Relaxed structures: La3Tl3S3TeSe2

Shear strain was applied to La3Tl3S3TeSe2 between [100] and [010]. The strain is the decrease of the right angle between them, in hundredths of a radian. Indices refer to the conventional cell of the ordered crystal (Cm). On the hexagonal axes of the simpler crystal in which Te and Se aren't told apart, [010] is of the type <11-20> and [100] is of the type <10-10>. Only the atoms relaxed in the strained cells.

La3Tl3S3TeSe2 (Cm), relaxed in r2SCAN (our DFT code):
{"group": "Cm", "cell": {"a": 7.602, "b": 13.172, "c": 8.068, "beta": 108.43}, "sites": [["La", "2a", 0.1676, 0, 0.4842], ["La", "4b", 0.1577, 0.33, 0.4845], ["S", "2a", 0.437, 0, 0.3051], ["S", "4b", 0.4328, 0.3364, 0.3048], ["Se", "4b", 0.4037, 0.1672, 0.7104], ["Te", "2a", 0.4151, 0.5, 0.7466], ["Tl", "2a", 0.1473, 0.5, 0.0015], ["Tl", "4b", 0.1766, 0.1776, 0.9943]]}

La3Tl3S3TeSe2 (Cm), relaxed in GAM (VASP):
{"group": "Cm", "cell": {"a": 7.748, "b": 13.423, "c": 8.287, "beta": 108.26}, "sites": [["La", "2a", 0.1658, 0, 0.5184], ["La", "4b", 0.1765, 0.3295, 0.5166], ["S", "2a", 0.3928, 0.5, 0.6863], ["S", "4b", 0.3979, 0.1641, 0.6865], ["Se", "4b", 0.4317, 0.3331, 0.295], ["Te", "2a", 0.4202, 0, 0.26], ["Tl", "2a", 0.1831, 0.5, 0.9989], ["Tl", "4b", 0.1587, 0.176, 0.0075]]}

La3Tl3S3TeSe2 (Cm), relaxed in r2SCAN+rVV10 (our DFT code):
{"group": "Cm", "cell": {"a": 7.554, "b": 13.091, "c": 7.981, "beta": 108.5}, "sites": [["La", "2a", 0.1657, 0, 0.5154], ["La", "4b", 0.1756, 0.3301, 0.5161], ["S", "2a", 0.3985, 0.5, 0.699], ["S", "4b", 0.4014, 0.1632, 0.6995], ["Se", "4b", 0.4289, 0.3326, 0.2881], ["Te", "2a", 0.4182, 0, 0.2522], ["Tl", "2a", 0.1859, 0.5, 0.9967], ["Tl", "4b", 0.1558, 0.1774, 0.002]]}

La3Tl3S3TeSe2 (Cm), +1.8% shear strain between [100] and [010], relaxed in r2SCAN (our DFT code):
12
Lattice="7.6017 0.0684 0 -3.7416 6.5517 0 -2.5507 -0.023 7.6544" pbc="T T T"
Tl -0.049 4.547 0.046
Tl 3.769 6.489 0.041
Te 1.287 2.208 1.94
Se -2.503 4.38 2.217
Se 1.32 6.595 2.218
La -1.303 2.181 3.947
La 2.594 4.456 3.947
La -1.189 6.528 3.946
S 0.004 0.027 5.321
S 3.795 2.215 5.319
S 0.044 4.336 5.323
Tl 1.422 2.219 7.643

La3Tl3S3TeSe2 (Cm), +1.8% shear strain between [100] and [010], relaxed in PBEsol (our DFT code):
12
Lattice="7.4946 0.0675 0.0001 -3.6888 6.46 -0.0001 -2.5146 -0.0226 7.4756" pbc="T T T"
Tl -0.045 4.479 0.026
Tl 3.719 6.404 0.021
Te 1.27 2.178 1.889
Se -2.468 4.32 2.145
Se 1.3 6.503 2.145
La -1.284 2.151 3.858
La 2.557 4.392 3.863
La -1.173 6.437 3.863
S 0.003 0.029 5.222
S 3.742 2.183 5.22
S 0.043 4.27 5.225
Tl 1.398 2.188 7.452

La3Tl3S3TeSe2 (Cm), +1.8% shear strain between [100] and [010], relaxed in r2SCAN+rVV10 (our DFT code):
12
Lattice="7.5541 0.068 0.0014 -3.7181 6.5118 -0.0007 -2.5333 -0.0228 7.5677" pbc="T T T"
Tl -0.046 4.515 0.017
Tl 3.748 6.45 0.014
Te 1.281 2.195 1.909
Se -2.488 4.356 2.18
Se 1.31 6.553 2.181
La -1.293 2.168 3.9
La 2.577 4.427 3.907
La -1.182 6.49 3.906
S 0.001 0.032 5.293
S 3.777 2.203 5.291
S 0.04 4.306 5.295
Tl 1.417 2.203 7.543

La3Tl3S3TeSe2 (Cm), +1.8% shear strain between [100] and [010], relaxed in HSE06 (our DFT code):
12
Lattice="7.5907 0.0683 -0.0006 -3.7361 6.5413 0.0003 -2.5476 -0.0229 7.7109" pbc="T T T"
Tl 3.96 2.241 0.011
Tl -0.048 4.54 0.08
Tl 3.764 6.483 0.075
Te 1.282 2.205 1.962
Se 5.055 0.046 2.236
Se -2.497 4.369 2.236
La -1.302 2.177 3.978
La 2.592 4.449 3.97
La -1.186 6.516 3.971
S 0.008 0.022 5.328
S 3.784 2.21 5.327
S 0.048 4.331 5.33

La3Tl3S3TeSe2 (Cm), +3.6% shear strain between [100] and [010], relaxed in r2SCAN (our DFT code):
12
Lattice="7.6017 0.1368 0 -3.6823 6.5175 0 -2.5507 -0.0459 7.6544" pbc="T T T"
Tl -0.007 4.561 0.049
Tl 3.827 6.535 0.04
Te 1.305 2.22 1.939
Se 5.061 0.094 2.217
Se -2.463 4.361 2.217
La -1.283 2.167 3.948
La 2.635 4.476 3.945
La -1.131 6.515 3.947
S 0.004 0.012 5.319
S 3.814 2.236 5.318
S 0.084 4.322 5.323
Tl 1.442 2.244 7.645

La3Tl3S3TeSe2 (Cm), +3.6% shear strain between [100] and [010], relaxed in PBEsol (our DFT code):
12
Lattice="7.4946 0.1349 0.0001 -3.6304 6.4262 -0.0001 -2.5146 -0.0453 7.4756" pbc="T T T"
Tl -0.004 4.494 0.03
Tl 3.777 6.449 0.02
Te 1.289 2.191 1.888
Se 4.988 0.094 2.145
Se -2.43 4.303 2.144
La -1.264 2.137 3.858
La 2.596 4.412 3.863
La -1.115 6.424 3.864
S 0.003 0.013 5.219
S 3.761 2.202 5.219
S 0.082 4.255 5.225
Tl 1.419 2.211 7.454

La3Tl3S3TeSe2 (Cm), +3.6% shear strain between [100] and [010], relaxed in r2SCAN+rVV10 (our DFT code):
12
Lattice="7.5541 0.136 0.0014 -3.6592 6.4778 -0.0007 -2.5333 -0.0456 7.5677" pbc="T T T"
Tl -0.005 4.528 0.021
Tl 3.806 6.494 0.012
Te 1.3 2.207 1.908
Se 5.028 0.092 2.181
Se -2.449 4.338 2.179
La -1.274 2.155 3.9
La 2.617 4.448 3.906
La -1.125 6.477 3.907
S 0 0.018 5.291
S 3.796 2.224 5.29
S 0.079 4.292 5.296
Tl 1.438 2.226 7.545

La3Tl3S3TeSe2 (Cm), +3.6% shear strain between [100] and [010], relaxed in HSE06 (our DFT code):
12
Lattice="7.5907 0.1366 -0.0006 -3.677 6.5072 0.0003 -2.5476 -0.0458 7.7109" pbc="T T T"
Tl 3.981 2.29 0.012
Tl -0.007 4.556 0.083
Tl 3.822 6.53 0.075
Te 1.302 2.217 1.961
Se 5.055 0.096 2.235
Se -2.459 4.351 2.236
La -1.282 2.162 3.978
La 2.632 4.469 3.97
La -1.128 6.502 3.972
S 0.007 0.006 5.327
S 3.804 2.229 5.326
S 0.088 4.316 5.329

La3Tl3S3TeSe2 (Cm), +5.4% shear strain between [100] and [010], relaxed in r2SCAN (our DFT code):
12
Lattice="7.6017 0.2052 0 -3.623 6.4833 0 -2.5507 -0.0689 7.6544" pbc="T T T"
Tl 3.887 6.58 0.04
Tl 0.035 4.577 0.054
Te 1.323 2.233 1.937
Se 5.061 0.145 2.217
Se -2.425 4.342 2.216
La -1.264 2.152 3.949
La 2.675 4.496 3.945
La -1.074 6.501 3.947
S 3.834 2.255 5.317
S 0.124 4.308 5.322
S -3.619 6.481 5.317
Tl 1.464 2.268 7.647

La3Tl3S3TeSe2 (Cm), +5.4% shear strain between [100] and [010], relaxed in PBEsol (our DFT code):
12
Lattice="7.4946 0.2024 0.0001 -3.5719 6.3925 -0.0001 -2.5146 -0.0679 7.4756" pbc="T T T"
Tl 0.039 4.511 0.036
Tl 3.835 6.494 0.018
Te 1.307 2.204 1.886
Se 4.988 0.144 2.145
Se -2.391 4.285 2.143
La -1.246 2.123 3.859
La 2.635 4.432 3.862
La -1.059 6.41 3.864
S 3.779 2.219 5.217
S 0.121 4.24 5.225
S -3.57 6.39 5.216
Tl 1.442 2.237 7.457

La3Tl3S3TeSe2 (Cm), +5.4% shear strain between [100] and [010], relaxed in GAM (VASP):
12
Lattice="7.7476 0.2091 0.0018 -3.6926 6.6065 -0.0009 -2.5978 -0.0702 7.869" pbc="T T T"
Tl 0.046 4.641 0.057
Tl 3.972 6.722 0.063
Te 1.347 2.273 2.044
Se 5.161 0.142 2.322
Se -2.469 4.413 2.32
La -1.294 2.193 4.08
La 2.732 4.589 4.066
La -1.089 6.619 4.065
S 3.903 2.307 5.401
S 0.129 4.406 5.405
S -3.683 6.605 5.399
Tl 1.469 2.309 7.864

La3Tl3S3TeSe2 (Cm), +5.4% shear strain between [100] and [010], relaxed in r2SCAN+rVV10 (our DFT code):
12
Lattice="7.5541 0.204 0.0014 -3.6003 6.4438 -0.0007 -2.5333 -0.0684 7.5677" pbc="T T T"
Tl 0.037 4.543 0.025
Tl 3.865 6.537 0.012
Te 1.318 2.22 1.906
Se 5.029 0.143 2.181
Se -2.411 4.32 2.179
La -1.254 2.141 3.901
La 2.657 4.469 3.906
La -1.067 6.464 3.907
S 0 0.004 5.288
S 3.816 2.244 5.289
S 0.119 4.279 5.296
Tl 1.46 2.249 7.547

La3Tl3S3TeSe2 (Cm), +5.4% shear strain between [100] and [010], relaxed in HSE06 (our DFT code):
12
Lattice="7.5907 0.2049 -0.0006 -3.6178 6.473 0.0003 -2.5476 -0.0688 7.7109" pbc="T T T"
Tl 4.003 2.339 0.014
Tl 0.034 4.573 0.088
Tl 3.882 6.577 0.074
Te 1.32 2.23 1.959
Se 5.054 0.146 2.235
Se -2.42 4.332 2.235
La -1.263 2.147 3.978
La 2.672 4.49 3.969
La -1.071 6.488 3.972
S 3.823 2.248 5.325
S 0.127 4.301 5.329
S -3.611 6.463 5.326
